RbGaIn2Cl6 (R3)

This crystal was derived from RbScIn2Cl6 (R3) by replacing Sc by Ga.

How was it computed?
Our DFT code relaxed the cell in PBEsol, with our DFT code's soft PAW datasets, plane waves to 420 eV, Gaussian smearing of 0.02 eV. That geometry also served for mBEEF (VASP). A copy was also relaxed with the hybrid HSE06 (our DFT code).

Computing times, on virtual CPUs of a shared AMD EPYC server
Method | k-points | One run
PBEsol (our DFT code) | 4×4×4 | 42 s on 1 CPU
mBEEF (VASP) | 4×4×4 | not given
DD-r2SCANH (VASP) | 2×2×2 | not given
HSE06 (our DFT code) | 2×2×2 | 52 s on 1 CPU
One run is the wall time to compute the 10-atom cell from scratch, at fixed geometry with those k-points, plus any analysis of its bands, orbitals and charges, which differs between methods. One run of DD-r2SCANH (VASP) leaves out the run for its permittivity. Semilocal runs correct the energies, forces and stresses of HSE06 (our DFT code) for a coarse k-mesh, and a single run's time leaves them out.

mBEEF is a meta-GGA that was fitted to molecules, solids and adsorption together. mBEEF typically makes a semiconductor's gap 0.5 eV too narrow. The HSE06 k-mesh is coarse, which can put its gap about 0.05 eV off.

What does the calculation predict?
Property | Method and value
Band gap (eV) | PBEsol gives 2.65, HSE06 gives 3.96, mBEEF gives 3.11
Formation energy (eV/atom) | PBEsol gives −1.161, HSE06 gives −1.228
Volume per atom (Å³) | PBEsol gives 29.96, HSE06 gives 31.86
Harmonic-mean hole mass (m_e) | PBEsol gives 3.95, HSE06 gives 2.79
Long-wavelength refractive index | PBEsol gives 1.90

In PBEsol the gap is indirect; the valence edge is mainly Cl p and In s; the conduction edge is mainly Ga s and Cl p. The hybrid DD-r2SCANH in the program VASP disagrees on the band gap, giving 4.96 eV. PBEsol in the program VASP has no result, as it relaxes the crystal to another structure. Local-orbital WC in the program SIESTA has no result, as its relaxation didn't settle in 14 steps.

What is known of its stability?
At 0 K, PBEsol finds almost no stiffness against one strain.

Where are the atoms?
data_RbGaIn2Cl6
_symmetry_space_group_name_H-M 'R3'
_symmetry_Int_Tables_number 146
_cell_length_a 7.621
_cell_length_b 7.621
_cell_length_c 17.87
_cell_angle_alpha 90
_cell_angle_beta 90
_cell_angle_gamma 120
loop_
_atom_site_label
_atom_site_fract_x
_atom_site_fract_y
_atom_site_fract_z
Cl1 0.1 0.3876 0.1029
Cl2 0.0741 0.6463 0.2567
Ga1 0 0 0.507
Rb1 0 0 0.9983
In1 0 0 0.7227
In2 0 0 0.2174